Relaxed structures: CoCl3

In CoCl3, a fraction x of the Cl atoms was replaced by Br. Every composition used one cell of 8 atoms with 6 of these sites, and the atoms and the lattice relaxed.

CoCl3 (P63/mcm), relaxed in rev-vdW-DF2 (VASP):
{"group": "P6_3/mcm", "cell": {"a": 5.904, "c": 5.607}, "sites": [["Cl", "6g", 0, 0.2957, 0.25], ["Co", "2b", 0, 0, 0]]}

CoBr3 (P63/mcm), relaxed in rev-vdW-DF2 (VASP):
{"group": "P6_3/mcm", "cell": {"a": 6.281, "c": 5.911}, "sites": [["Br", "6g", 0, 0.2999, 0.25], ["Co", "2b", 0, 0, 0]]}
